Relaxed structures: Ga3P2As

In Ga3P2As, one As atom in 6 was replaced by Sb or Te. All runs used one cell of 36 atoms, in which the atoms and the lattice relaxed.

Ga3P2As (C2/m), relaxed in r2SCAN (our DFT code):
{"group": "C2/m", "cell": {"a": 13.112, "b": 3.897, "c": 11.08, "beta": 115.78}, "sites": [["As", "4i", 0.0888, 0.5, 0.8518], ["Ga", "4i", 0.0851, 0.5, 0.3622], ["Ga", "4i", 0.0869, 0, 0.9846], ["Ga", "4i", 0.2479, 0, 0.6854], ["P", "4i", 0.077, 0, 0.4827], ["P", "4i", 0.2477, 0.5, 0.8096]]}

Ga3P2As (C2/m), relaxed in HSE06 (our DFT code):
{"group": "C2/m", "cell": {"a": 13.153, "b": 3.907, "c": 11.116, "beta": 115.81}, "sites": [["As", "4i", 0.0893, 0.5, 0.8515], ["Ga", "4i", 0.0848, 0.5, 0.3623], ["Ga", "4i", 0.0872, 0, 0.9843], ["Ga", "4i", 0.2476, 0, 0.6854], ["P", "4i", 0.0765, 0, 0.4829], ["P", "4i", 0.2472, 0.5, 0.8098]]}

Sb substituting for As in Ga3P2As (C2/m), 1 in 6, relaxed in r2SCAN (our DFT code):
36
Lattice="6.5806 -5.8738 -0.0007 6.5806 5.8738 -0.0007 -4.8327 0 10.0274" pbc="T T T"
Ga 5.395 -2.067 0.085
Ga 11.918 0 0.139
Ga 5.395 2.067 0.085
As 4.693 -3.94 1.488
Sb 4.716 0 1.479
As 4.693 3.94 1.488
P 8.979 -1.957 1.908
P 2.264 0 1.933
P 8.979 1.957 1.908
Ga 1.771 -1.979 3.172
Ga 8.401 0 3.175
Ga 1.771 1.979 3.172
Ga 5.938 -3.9 3.642
Ga 5.938 3.9 3.642
Ga 6.004 0 3.743
P -1.306 0 4.843
P 5.252 -1.963 4.864
P 5.252 1.963 4.864
P 3.06 -1.955 5.192
P 9.67 0 5.193
P 3.06 1.955 5.192
Ga 2.381 -3.92 6.399
Ga 2.381 0 6.395
Ga 2.381 3.92 6.399
Ga 6.529 -1.955 6.869
Ga -0.031 0 6.864
Ga 6.529 1.955 6.869
P -0.639 -1.963 8.089
P 5.909 0 8.113
P -0.639 1.963 8.089
As 3.657 -3.924 8.532
As 3.62 0 8.542
As 3.657 3.924 8.532
Ga 2.989 -1.981 9.858
Ga -3.646 0 9.851
Ga 2.989 1.981 9.858

Sb substituting for As in Ga3P2As (C2/m), 1 in 6, relaxed in PBEsol (our DFT code):
36
Lattice="6.5661 -5.8579 -0.0009 6.5661 5.8579 -0.0009 -4.8224 0 10.0002" pbc="T T T"
Ga 5.384 -2.063 0.08
Ga 11.891 0 0.135
Ga 5.384 2.063 0.08
As 4.686 -3.93 1.486
Sb 4.709 0 1.475
As 4.686 3.93 1.486
P 8.956 -1.952 1.907
P 2.256 0 1.931
P 8.956 1.952 1.907
Ga 1.769 -1.974 3.164
Ga 8.384 0 3.166
Ga 1.769 1.974 3.164
Ga 5.927 -3.889 3.635
Ga 5.927 3.889 3.635
Ga 5.994 0 3.737
P 5.241 -1.958 4.849
P -1.301 0 4.829
P 5.241 1.958 4.849
P 3.051 -1.95 5.178
P 9.646 0 5.179
P 3.051 1.95 5.178
Ga 2.373 -3.909 6.379
Ga 2.373 0 6.375
Ga 2.373 3.909 6.379
Ga 6.513 -1.949 6.849
Ga -0.031 0 6.844
Ga 6.513 1.949 6.849
P -0.635 -1.957 8.063
P 5.898 0 8.087
P -0.635 1.957 8.063
As 3.645 -3.913 8.508
As 3.608 0 8.518
As 3.645 3.913 8.508
Ga 2.984 -1.975 9.835
Ga -3.638 0 9.826
Ga 2.984 1.975 9.835

Sb substituting for As in Ga3P2As (C2/m), 1 in 6, relaxed in HSE06 (our DFT code):
36
Lattice="6.601 -5.8887 -0.0027 6.601 5.8887 -0.0027 -4.8508 0 10.0578" pbc="T T T"
Ga 5.406 -2.07 0.087
Ga 11.951 0 0.138
Ga 5.406 2.07 0.087
As 4.699 -3.949 1.493
Sb 4.722 0 1.484
As 4.699 3.949 1.493
P 9.014 -1.962 1.909
P 2.28 0 1.936
P 9.014 1.962 1.909
Ga 1.781 -1.983 3.179
Ga 8.431 0 3.18
Ga 1.781 1.983 3.179
Ga 5.951 -3.91 3.651
Ga 5.951 3.91 3.651
Ga 6.016 0 3.751
P 5.26 -1.968 4.876
P -1.318 0 4.858
P 5.26 1.968 4.876
P 3.075 -1.96 5.205
P 9.705 0 5.204
P 3.075 1.96 5.205
Ga 2.392 -3.929 6.416
Ga 2.392 0 6.413
Ga 2.392 3.929 6.416
Ga 6.541 -1.96 6.888
Ga -0.039 0 6.885
Ga 6.541 1.96 6.888
P -0.651 -1.968 8.115
P 5.918 0 8.136
P -0.651 1.968 8.115
As 3.673 -3.934 8.554
As 3.637 0 8.564
As 3.673 3.934 8.554
Ga 3 -1.986 9.884
Ga -3.655 0 9.879
Ga 3 1.986 9.884

Te substituting for As in Ga3P2As (C2/m), 1 in 6, relaxed in r2SCAN (our DFT code):
36
Lattice="6.6196 -5.8566 -0.0105 6.6196 5.8566 -0.0105 -4.8762 0 10.0208" pbc="T T T"
Ga 5.481 -2.117 0.037
Ga 5.481 2.117 0.037
Ga 11.984 0 0.126
As 4.713 -3.922 1.496
Te 4.76 0 1.477
As 4.713 3.922 1.496
P 9.023 -1.959 1.888
P 2.177 0 1.936
P 9.023 1.959 1.888
Ga 8.47 0 3.14
Ga 1.749 -1.981 3.172
Ga 1.749 1.981 3.172
Ga 5.968 -3.892 3.643
Ga 5.968 3.892 3.643
Ga 6.107 0 3.804
P -1.323 0 4.849
P 5.264 -1.959 4.857
P 5.264 1.959 4.857
P 3.06 -1.947 5.171
P 9.721 0 5.168
P 3.06 1.947 5.171
Ga 2.377 -3.906 6.378
Ga 2.371 0 6.371
Ga 2.377 3.906 6.378
Ga 6.571 -1.947 6.858
Ga -0.03 0 6.857
Ga 6.571 1.947 6.858
P -0.657 -1.95 8.082
P 5.931 0 8.096
P -0.657 1.95 8.082
As 3.66 -3.918 8.508
As 3.631 0 8.505
As 3.66 3.918 8.508
Ga 3.018 -1.966 9.829
Ga -3.715 0 9.83
Ga 3.018 1.966 9.829

Te substituting for As in Ga3P2As (C2/m), 1 in 6, relaxed in PBEsol (our DFT code):
36
Lattice="6.6039 -5.8409 -0.0099 6.6039 5.8409 -0.0099 -4.8638 0 9.989" pbc="T T T"
Ga 5.467 -2.112 0.04
Ga 5.467 2.112 0.04
Ga 11.957 0 0.137
As 4.705 -3.91 1.501
Te 4.74 0 1.485
As 4.705 3.91 1.501
P 8.996 -1.954 1.881
P 2.193 0 1.92
P 8.996 1.954 1.881
Ga 8.449 0 3.122
Ga 1.749 -1.976 3.156
Ga 1.749 1.976 3.156
Ga 5.96 -3.886 3.641
Ga 5.96 3.886 3.641
Ga 6.099 0 3.808
P 5.257 -1.957 4.848
P -1.32 0 4.84
P 5.257 1.957 4.848
P 3.051 -1.944 5.149
P 9.69 0 5.147
P 3.051 1.944 5.149
Ga 2.364 -3.895 6.347
Ga 2.361 0 6.34
Ga 2.364 3.895 6.347
Ga 6.557 -1.943 6.843
Ga -0.03 0 6.84
Ga 6.557 1.943 6.843
P -0.656 -1.944 8.059
P 5.927 0 8.076
P -0.656 1.944 8.059
As 3.642 -3.905 8.474
As 3.622 0 8.468
As 3.642 3.905 8.474
Ga 3.011 -1.955 9.796
Ga -3.704 0 9.792
Ga 3.011 1.955 9.796

Te substituting for As in Ga3P2As (C2/m), 1 in 6, relaxed in HSE06 (VASP):
36
Lattice="6.6372 -5.8695 -0.0159 6.6372 5.8695 -0.0159 -4.8974 0 10.0447" pbc="T T T"
Ga 5.495 -2.129 0.016
Ga 5.495 2.129 0.016
Ga 12.012 0 0.105
Te 4.757 0 1.446
As 4.713 -3.931 1.482
As 4.713 3.931 1.482
P 9.058 -1.963 1.898
P 9.058 1.963 1.898
P 2.204 0 1.961
Ga 1.758 -1.987 3.191
Ga 8.495 0 3.151
Ga 1.758 1.987 3.191
Ga 5.97 -3.902 3.631
Ga 5.97 3.902 3.631
Ga 6.102 0 3.783
P 5.259 -1.963 4.848
P 5.259 1.963 4.848
P -1.342 0 4.85
P 3.073 -1.953 5.193
P 9.753 0 5.182
P 3.073 1.953 5.193
Ga 2.386 -3.917 6.405
Ga 2.38 0 6.394
Ga 2.386 3.917 6.405
Ga 6.572 -1.95 6.851
Ga -0.045 0 6.86
Ga 6.572 1.95 6.851
P -0.675 -1.956 8.086
P 5.928 0 8.096
P -0.675 1.956 8.086
As 3.676 -3.926 8.538
As 3.644 0 8.531
As 3.676 3.926 8.538
Ga 3.027 -1.969 9.86
Ga -3.723 0 9.873
Ga 3.027 1.969 9.86
